Relaxed structures: NbW2MoS8

A uniaxial stress strained NbW2MoS8 along [001]. Positive strain is tensile. Indices refer to the conventional cell of the ordered crystal (Imm2). On the hexagonal axes of the simpler crystal in which Nb and Mo aren't told apart, [001] is of the type <10-10>. The atoms and the rest of the lattice relaxed, so that the only stress is the imposed one.

NbW2MoS8 (Imm2), -1.5% uniaxial strain along [001], relaxed in PBE+D3(BJ) (VASP):
{"group": "Imm2", "cell": {"a": 3.203, "b": 23.945, "c": 5.446}, "sites": [["Mo", "2a", 0, 0, 0.6641], ["Nb", "2b", 0, 0.5, 0.6689], ["S", "4d", 0, 0.0665, 0.3355], ["S", "4d", 0, 0.1846, 0.6684], ["S", "4d", 0, 0.3154, 0.6687], ["S", "4d", 0, 0.4347, 0.3269], ["W", "4d", 0, 0.25, 0.334]]}

NbW2MoS8 (Imm2), -3% uniaxial strain along [001], relaxed in PBE+D3(BJ) (VASP):
{"group": "Imm2", "cell": {"a": 3.216, "b": 23.984, "c": 5.363}, "sites": [["Mo", "2a", 0, 0, 0.6638], ["Nb", "2b", 0, 0.5, 0.6688], ["S", "4d", 0, 0.0666, 0.3335], ["S", "4d", 0, 0.1845, 0.6701], ["S", "4d", 0, 0.3155, 0.6704], ["S", "4d", 0, 0.4345, 0.3253], ["W", "4d", 0, 0.25, 0.3344]]}

NbW2MoS8 (Imm2), -4.5% uniaxial strain along [001], relaxed in PBE+D3(BJ) (VASP):
{"group": "Imm2", "cell": {"a": 3.231, "b": 24.02, "c": 5.28}, "sites": [["Mo", "2a", 0, 0, 0.3364], ["Nb", "2b", 0, 0.5, 0.331], ["S", "4d", 0, 0.0668, 0.6684], ["S", "4d", 0, 0.1843, 0.3282], ["S", "4d", 0, 0.3156, 0.3279], ["S", "4d", 0, 0.4344, 0.6764], ["W", "4d", 0, 0.25, 0.6654]]}

NbW2MoS8 (Imm2), -4.5% uniaxial strain along [001], other dimensions held, relaxed in PBE+D3(BJ) (VASP):
{"group": "Imm2", "cell": {"a": 3.191, "b": 23.904, "c": 5.28}, "sites": [["Mo", "2a", 0, 0, 0.3357], ["Nb", "2b", 0, 0.5, 0.3311], ["S", "4d", 0, 0.0673, 0.6671], ["S", "4d", 0, 0.1837, 0.3295], ["S", "4d", 0, 0.3162, 0.3292], ["S", "4d", 0, 0.4338, 0.675], ["W", "4d", 0, 0.25, 0.6659]]}
